Relaxed structures: Ca4LaB3O10

In Ca4LaB3O10, one O atom in 20 (site 2 of 6) was replaced by S or Cl. All runs used one cell of 36 atoms, in which the atoms and the lattice relaxed.

Ca4LaB3O10 (Cm), relaxed in HSE06:
{"group": "Cm", "cell": {"a": 8.156, "b": 16.078, "c": 3.633, "beta": 101.47}, "sites": [["B", "2a", 0.2409, 0.5, 0.3747], ["B", "4b", 0.3118, 0.1962, 0.754], ["Ca", "4b", 0.0004, 0.1143, 0.998], ["Ca", "4b", 0.1287, 0.3191, 0.337], ["La", "2a", 0.3541, 0, 0.6661], ["O", "2a", 0.0684, 0.5, 0.281], ["O", "2a", 0.1759, 0, 0.0829], ["O", "4b", 0.1595, 0.1692, 0.5564], ["O", "4b", 0.321, 0.2712, 0.9368], ["O", "4b", 0.3255, 0.4256, 0.4213], ["O", "4b", 0.4536, 0.1485, 0.7628]]}

Ca4LaB3O10 (Cm), relaxed in PBEsol:
{"group": "Cm", "cell": {"a": 8.11, "b": 15.973, "c": 3.609, "beta": 101.37}, "sites": [["B", "2a", 0.2402, 0.5, 0.3737], ["B", "4b", 0.3127, 0.1956, 0.7556], ["Ca", "4b", 0.1286, 0.3185, 0.3364], ["Ca", "4b", 0.5, 0.3858, 0.9975], ["La", "2a", 0.3531, 0, 0.663], ["O", "2a", 0.066, 0.5, 0.2754], ["O", "2a", 0.1736, 0, 0.0799], ["O", "4b", 0.1588, 0.1684, 0.5551], ["O", "4b", 0.3217, 0.2711, 0.9442], ["O", "4b", 0.3257, 0.4247, 0.4224], ["O", "4b", 0.4563, 0.1479, 0.7615]]}

Ca4LaB3O10 (Cm), relaxed in r2SCAN+D3(BJ)-ATM:
{"group": "Cm", "cell": {"a": 8.127, "b": 16.001, "c": 3.617, "beta": 101.38}, "sites": [["B", "2a", 0.2407, 0.5, 0.3739], ["B", "4b", 0.3128, 0.1957, 0.756], ["Ca", "4b", 0.1283, 0.3184, 0.3355], ["Ca", "4b", 0.4994, 0.3856, 0.9975], ["La", "2a", 0.3525, 0, 0.6618], ["O", "2a", 0.0676, 0.5, 0.2752], ["O", "2a", 0.1723, 0, 0.0787], ["O", "4b", 0.1598, 0.1686, 0.5564], ["O", "4b", 0.3221, 0.2704, 0.9455], ["O", "4b", 0.3257, 0.4251, 0.4228], ["O", "4b", 0.4556, 0.1483, 0.7602]]}

Ca4LaB3O10 (Cm), relaxed in HISS:
{"group": "Cm", "cell": {"a": 8.14, "b": 16.022, "c": 3.622, "beta": 101.41}, "sites": [["B", "2a", 0.241, 0.5, 0.3744], ["B", "4b", 0.3119, 0.1961, 0.7543], ["Ca", "4b", 0, 0.1143, 0.998], ["Ca", "4b", 0.129, 0.319, 0.3372], ["La", "2a", 0.3538, 0, 0.6653], ["O", "2a", 0.069, 0.5, 0.2794], ["O", "2a", 0.175, 0, 0.0822], ["O", "4b", 0.1603, 0.169, 0.5565], ["O", "4b", 0.3205, 0.271, 0.9373], ["O", "4b", 0.3255, 0.4257, 0.4217], ["O", "4b", 0.4536, 0.1486, 0.763]]}

S substituting for O (site 2 of 6) in Ca4LaB3O10 (Cm), 1 in 20, relaxed in HSE06:
36
Lattice="-1.4051 0 7.2367 8.4354 0 0.0758 4.2177 7.9148 0.0379" pbc="T T T"
O 1.436 0 0.233
S 4.671 0 1.074
Ca 5.088 2.777 1.302
Ca 9.306 5.137 1.339
B 6.454 0 1.522
O 6.999 1.211 1.655
O 11.217 6.704 1.693
O 5.209 5.27 2.033
O 9.427 2.645 2.071
La 2.22 0 2.363
B 2.047 3.128 2.746
B 6.265 4.787 2.784
O 3.188 2.364 2.876
O 7.406 5.551 2.914
O 1.917 4.364 3.331
O 6.134 3.551 3.369
Ca 7.739 1.912 3.731
Ca 3.521 6.003 3.693
O 0.605 0 3.928
O 3.955 0 4.825
Ca 4.325 2.705 4.913
Ca 8.543 5.209 4.951
B 5.319 0 5.082
O 6.003 1.188 5.216
O 10.22 6.726 5.254
O 4.488 5.208 5.649
O 8.706 2.707 5.687
La 1.729 0 5.915
B 1.349 3.17 6.347
O 2.506 2.425 6.411
B 5.567 4.744 6.385
O 6.724 5.49 6.449
O 5.445 3.538 7.028
O 1.228 4.376 6.99
Ca 7.093 1.89 7.245
Ca 2.876 6.024 7.207

S substituting for O (site 2 of 6) in Ca4LaB3O10 (Cm), 1 in 20, relaxed in PBEsol:
36
Lattice="-1.3671 0 7.1813 8.3903 0 0.1108 4.1951 7.8488 0.0554" pbc="T T T"
O 1.417 0 0.226
S 4.644 0 1.03
Ca 5.069 2.745 1.32
Ca 9.264 5.104 1.375
B 6.41 0 1.539
O 6.956 1.219 1.688
O 11.151 6.63 1.743
O 5.192 5.25 2.034
O 9.387 2.599 2.089
La 2.222 0 2.343
B 2.051 3.092 2.739
B 6.246 4.757 2.794
O 3.206 2.335 2.865
O 7.402 5.514 2.921
O 1.904 4.327 3.338
O 6.099 3.521 3.393
Ca 7.714 1.902 3.738
Ca 3.519 5.946 3.682
O 0.591 0 3.886
O 3.951 0 4.783
Ca 4.328 2.684 4.9
Ca 8.523 5.165 4.955
B 5.318 0 5.072
O 6.003 1.194 5.221
O 10.198 6.655 5.276
O 4.491 5.181 5.621
O 8.687 2.668 5.677
La 1.736 0 5.853
B 1.372 3.139 6.316
O 2.539 2.399 6.382
B 5.568 4.71 6.371
O 6.734 5.45 6.437
O 5.432 3.502 7.023
O 1.236 4.346 6.968
Ca 7.086 1.877 7.228
Ca 2.891 5.972 7.173

S substituting for O (site 2 of 6) in Ca4LaB3O10 (Cm), 1 in 20, relaxed in r2SCAN:
36
Lattice="-1.3822 0 7.2172 8.4279 0 0.1008 4.214 7.8975 0.0504" pbc="T T T"
O 1.419 0 0.227
S 4.679 0 1.047
Ca 5.085 2.772 1.316
Ca 9.299 5.126 1.367
B 6.454 0 1.543
O 6.996 1.215 1.686
O 11.21 6.683 1.737
O 5.214 5.261 2.041
O 9.428 2.637 2.091
La 2.23 0 2.358
B 2.053 3.121 2.75
B 6.267 4.776 2.801
O 3.204 2.366 2.873
O 7.418 5.532 2.923
O 6.125 3.546 3.402
O 1.911 4.352 3.352
Ca 7.742 1.916 3.748
Ca 3.528 5.982 3.697
O 0.591 0 3.908
O 3.973 0 4.792
Ca 4.34 2.704 4.914
Ca 8.554 5.194 4.964
B 5.335 0 5.083
O 6.018 1.191 5.233
O 10.232 6.707 5.284
O 4.508 5.204 5.648
O 8.722 2.693 5.698
La 1.736 0 5.888
B 1.37 3.164 6.343
O 2.534 2.427 6.404
B 5.584 4.734 6.393
O 6.748 5.471 6.455
O 5.451 3.53 7.045
O 1.237 4.367 6.995
Ca 2.892 6.007 7.202
Ca 7.106 1.89 7.252

S substituting for O (site 2 of 6) in Ca4LaB3O10 (Cm), 1 in 20, relaxed in r2SCAN+D3(BJ)-ATM:
36
Lattice="-1.3707 0 7.1929 8.4071 0 0.11 4.2035 7.8718 0.055" pbc="T T T"
O 1.411 0 0.225
S 4.671 0 1.033
Ca 5.072 2.762 1.319
Ca 9.276 5.109 1.374
B 6.437 0 1.547
O 6.978 1.214 1.694
O 11.181 6.658 1.749
O 5.205 5.248 2.039
O 9.409 2.624 2.094
La 2.229 0 2.35
B 2.053 3.109 2.745
B 6.256 4.763 2.8
O 3.205 2.357 2.865
O 7.409 5.515 2.92
O 6.111 3.537 3.406
O 1.908 4.335 3.351
Ca 7.726 1.913 3.745
Ca 3.523 5.959 3.69
O 0.585 0 3.892
O 3.97 0 4.768
Ca 4.334 2.697 4.904
Ca 8.538 5.175 4.959
B 5.328 0 5.072
O 6.01 1.189 5.228
O 10.214 6.682 5.283
O 4.505 5.187 5.633
O 8.708 2.685 5.688
La 1.736 0 5.863
B 1.374 3.153 6.327
O 2.538 2.418 6.387
B 5.578 4.718 6.382
O 6.742 5.453 6.442
O 5.443 3.519 7.038
O 1.24 4.353 6.983
Ca 7.095 1.885 7.237
Ca 2.892 5.987 7.182

S substituting for O (site 2 of 6) in Ca4LaB3O10 (Cm), 1 in 20, relaxed in HISS:
36
Lattice="-1.3955 0 7.2145 8.412 0 0.0822 4.206 7.8888 0.0411" pbc="T T T"
O 1.426 0 0.235
S 4.668 0 1.057
Ca 5.076 2.772 1.301
Ca 9.282 5.117 1.342
B 6.436 0 1.525
O 6.979 1.206 1.662
O 11.185 6.683 1.703
O 5.202 5.256 2.034
O 9.408 2.633 2.075
La 2.225 0 2.362
B 2.045 3.116 2.742
B 6.251 4.773 2.783
O 3.185 2.361 2.866
O 7.391 5.528 2.907
O 1.911 4.344 3.33
O 6.117 3.545 3.372
Ca 7.716 1.904 3.728
Ca 3.51 5.985 3.687
O 0.598 0 3.914
O 3.948 0 4.788
Ca 4.319 2.705 4.899
Ca 8.525 5.184 4.941
B 5.303 0 5.066
O 5.984 1.183 5.209
O 10.19 6.706 5.25
O 4.488 5.2 5.639
O 8.694 2.689 5.68
La 1.723 0 5.895
B 1.353 3.157 6.332
O 2.508 2.42 6.394
B 5.559 4.732 6.373
O 6.714 5.469 6.435
O 5.433 3.532 7.013
O 1.227 4.357 6.972
Ca 7.075 1.881 7.232
Ca 2.869 6.007 7.19

Cl substituting for O (site 2 of 6) in Ca4LaB3O10 (Cm), 1 in 20, spin-polarized, relaxed in HSE06:
36
Lattice="-1.4021 0 7.3132 8.4728 0 0.0867 4.2364 7.8247 0.0434" pbc="T T T"
O 1.439 0 0.21
Cl 4.578 0 1.028
B 6.979 0 1.289
Ca 5.14 2.751 1.356
Ca 9.376 5.073 1.399
O 6.977 1.236 1.773
O 11.214 6.588 1.816
O 1.03 2.558 2.01
O 5.266 5.266 2.053
La 2.159 0 2.341
B 2.074 3.048 2.775
B 6.31 4.777 2.818
O 3.231 2.301 2.898
O 7.468 5.524 2.941
O 6.158 3.557 3.427
O 1.921 4.267 3.384
Ca 7.758 1.906 3.806
Ca 3.522 5.918 3.762
O 0.592 0 3.947
O 3.98 0 4.977
Ca 4.324 2.652 4.991
Ca 8.561 5.172 5.034
B 5.36 0 5.162
O 6.043 1.193 5.232
O 10.28 6.632 5.275
O 4.524 5.183 5.733
O 8.76 2.641 5.777
La 1.695 0 5.944
B 1.345 3.126 6.443
O 2.512 2.395 6.533
B 5.582 4.699 6.487
O 6.748 5.43 6.576
O 5.434 3.487 7.112
O 1.198 4.338 7.069
Ca 7.08 1.839 7.298
Ca 2.844 5.985 7.254

Cl substituting for O (site 2 of 6) in Ca4LaB3O10 (Cm), 1 in 20, spin-polarized, relaxed in PBEsol:
36
Lattice="-1.361 0 7.2535 8.4028 0 0.1204 4.2014 7.7695 0.0602" pbc="T T T"
O 1.423 0 0.215
Cl 4.575 0 0.973
B 6.855 0 1.308
Ca 5.097 2.74 1.368
Ca 9.299 5.03 1.428
O 6.902 1.245 1.8
O 11.103 6.524 1.86
O 1.026 2.531 1.985
O 5.227 5.239 2.045
La 2.178 0 2.326
B 2.068 3.019 2.767
B 6.269 4.75 2.827
O 3.238 2.276 2.883
O 7.44 5.494 2.943
O 1.901 4.233 3.398
O 6.103 3.537 3.458
Ca 3.514 5.868 3.744
Ca 7.715 1.902 3.804
O 0.581 0 3.89
O 3.959 0 4.934
Ca 4.32 2.642 4.973
Ca 8.521 5.128 5.033
B 5.342 0 5.154
O 6.028 1.199 5.23
O 10.23 6.57 5.29
O 4.514 5.171 5.703
O 8.716 2.598 5.763
La 1.695 0 5.877
B 1.367 3.092 6.408
O 2.543 2.365 6.501
B 5.569 4.678 6.468
O 6.744 5.405 6.562
O 1.21 4.308 7.039
O 5.411 3.462 7.099
Ca 2.844 5.95 7.223
Ca 7.046 1.82 7.283

Cl substituting for O (site 2 of 6) in Ca4LaB3O10 (Cm), 1 in 20, spin-polarized, relaxed in r2SCAN:
36
Lattice="-1.3837 0 7.2902 8.466 0 0.1065 4.233 7.8076 0.0532" pbc="T T T"
O 1.435 0 0.208
Cl 4.585 0 1.004
B 6.993 0 1.309
Ca 5.13 2.743 1.365
Ca 9.363 5.065 1.418
O 6.968 1.24 1.793
O 11.201 6.567 1.846
O 1.03 2.559 1.999
O 5.263 5.248 2.053
La 2.174 0 2.34
B 2.071 3.047 2.777
B 6.304 4.761 2.831
O 3.239 2.306 2.894
O 7.472 5.501 2.947
O 1.906 4.258 3.406
O 6.139 3.55 3.459
Ca 7.761 1.915 3.812
Ca 3.528 5.893 3.759
O 0.572 0 3.918
O 3.995 0 4.939
Ca 4.34 2.653 4.985
Ca 8.573 5.155 5.039
B 5.375 0 5.155
O 6.059 1.195 5.244
O 10.292 6.612 5.297
O 4.543 5.182 5.724
O 8.776 2.626 5.778
La 1.699 0 5.91
B 1.365 3.117 6.433
O 2.539 2.395 6.521
B 5.598 4.69 6.486
O 6.772 5.413 6.574
O 5.44 3.48 7.12
O 1.207 4.327 7.067
Ca 2.862 5.964 7.246
Ca 7.095 1.844 7.299

Cl substituting for O (site 2 of 6) in Ca4LaB3O10 (Cm), 1 in 20, spin-polarized, relaxed in r2SCAN+D3(BJ)-ATM:
36
Lattice="-1.3732 0 7.2639 8.4405 0 0.1135 4.2203 7.7864 0.0567" pbc="T T T"
O 1.43 0 0.211
Cl 4.581 0 0.99
B 6.965 0 1.314
Ca 5.114 2.737 1.364
Ca 9.334 5.049 1.421
O 6.942 1.24 1.798
O 11.162 6.546 1.854
O 1.029 2.554 1.991
O 5.249 5.232 2.047
La 2.18 0 2.336
B 2.068 3.038 2.771
B 6.288 4.748 2.827
O 3.236 2.301 2.882
O 7.457 5.485 2.939
O 1.9 4.242 3.409
O 6.12 3.544 3.465
Ca 3.521 5.873 3.749
Ca 7.741 1.913 3.805
O 0.567 0 3.9
O 3.985 0 4.903
Ca 4.333 2.651 4.97
Ca 8.553 5.135 5.027
B 5.361 0 5.135
O 6.044 1.194 5.233
O 10.264 6.593 5.289
O 4.536 5.171 5.709
O 8.756 2.616 5.766
La 1.697 0 5.886
B 1.369 3.107 6.414
O 2.543 2.386 6.5
B 5.589 4.679 6.471
O 6.763 5.4 6.557
O 5.43 3.472 7.107
O 1.21 4.314 7.05
Ca 2.857 5.95 7.227
Ca 7.077 1.836 7.284

Cl substituting for O (site 2 of 6) in Ca4LaB3O10 (Cm), 1 in 20, spin-polarized, relaxed in HISS:
36
Lattice="-1.3939 0 7.2919 8.4495 0 0.0915 4.2248 7.7963 0.0458" pbc="T T T"
O 1.428 0 0.214
Cl 4.569 0 1.014
B 6.974 0 1.289
Ca 5.127 2.737 1.355
Ca 9.351 5.06 1.401
O 6.96 1.232 1.772
O 11.185 6.564 1.818
O 1.032 2.549 2.007
O 5.257 5.247 2.053
La 2.162 0 2.34
B 2.068 3.038 2.771
B 6.293 4.759 2.817
O 3.224 2.298 2.89
O 7.449 5.499 2.936
O 6.136 3.549 3.43
O 1.911 4.248 3.384
Ca 7.734 1.899 3.8
Ca 3.509 5.897 3.754
O 0.582 0 3.931
O 3.973 0 4.945
Ca 4.318 2.65 4.977
Ca 8.542 5.146 5.023
B 5.345 0 5.146
O 6.025 1.187 5.228
O 10.25 6.609 5.274
O 4.524 5.177 5.721
O 8.749 2.62 5.767
La 1.686 0 5.922
B 1.349 3.11 6.427
O 2.514 2.388 6.518
B 5.574 4.686 6.473
O 6.738 5.409 6.564
O 1.195 4.317 7.047
O 5.419 3.479 7.093
Ca 2.841 5.959 7.238
Ca 7.066 1.837 7.284
